Crystal record: Sc2IrO6 (P42/mnm)

The starting structure is a calculated one from the Alexandria database (agm005639064).

How was it computed?
We optimised the atoms and lattice with plane-wave r2SCAN in our DFT code, keeping the symmetry. We then ran the hybrid HSE06 (our DFT code) and the hybrid HSEsol+SOC (our DFT code) on the result. For comparison we relaxed it with PBEsol (our DFT code).

Computing times, on virtual CPUs of a shared AMD EPYC server
Method | k-points | One run
r2SCAN (our DFT code) | 7×7×4 | 74 s on 1 CPU
r2SCAN (VASP) | 7×7×4 | not given
PBEsol (our DFT code) | 7×7×4 | 48 s on 1 CPU
TM (VASP) | 7×7×4 | not given
r2SCAN (our DFT code, second run) | 7×7×4 | 37 s on 1 CPU
HSE06 (our DFT code) | 7×7×4 | 57 s on 8 CPUs
HSEsol+SOC (our DFT code) | 7×7×4 | 4.6 min on 16 CPUs
One run is the wall time to compute the 18-atom cell from scratch, at fixed geometry with those k-points, plus any analysis of its bands, orbitals and charges, which differs between methods.

HSE06 tends to make a metal's bands too wide and its moments too large, so a GGA is often nearer to measurement. HSEsol+SOC tends to make a metal's bands too wide and its moments too large, so a GGA is often nearer to measurement. HSEsol is HSE06's screened hybrid on PBEsol in place of PBE. The density of states is a broadened average over interpolated bands, and can be 20% or more from the value at the Fermi level itself.

What does the calculation predict?
Property | Method and value
Formation energy (eV/atom) | r2SCAN gives −2.384, PBEsol gives −2.262
Volume per atom (Å³) | r2SCAN gives 11.65, PBEsol gives 11.53
Bulk modulus (GPa) | PBEsol gives 194
Density of states within 0.4 eV of E_F (states/eV per atom) | r2SCAN gives 0.59, HSE06 gives 0.27, PBEsol gives 0.61, HSEsol+SOC gives 0.29
Shear modulus (GPa) | PBEsol gives 66
Highest phonon at Γ (cm⁻¹) | PBEsol gives 754

It has no band gap in r2SCAN, and the states at the Fermi level are mainly O p and Ir d. It has none in HSE06 or HSEsol+SOC either.

What is known of its stability?
At 0 K, PBEsol finds no imaginary vibration at the zone centre.

Where are the atoms?
Tetragonal, P42/mnm (No. 136), with a = 4.719 Å, c = 9.419 Å
O 4f (0.283, 0.283, 0), 8j (0.306, 0.306, 0.346)
Sc 4e (0, 0, 0.329)
Ir 2a (0, 0, 0)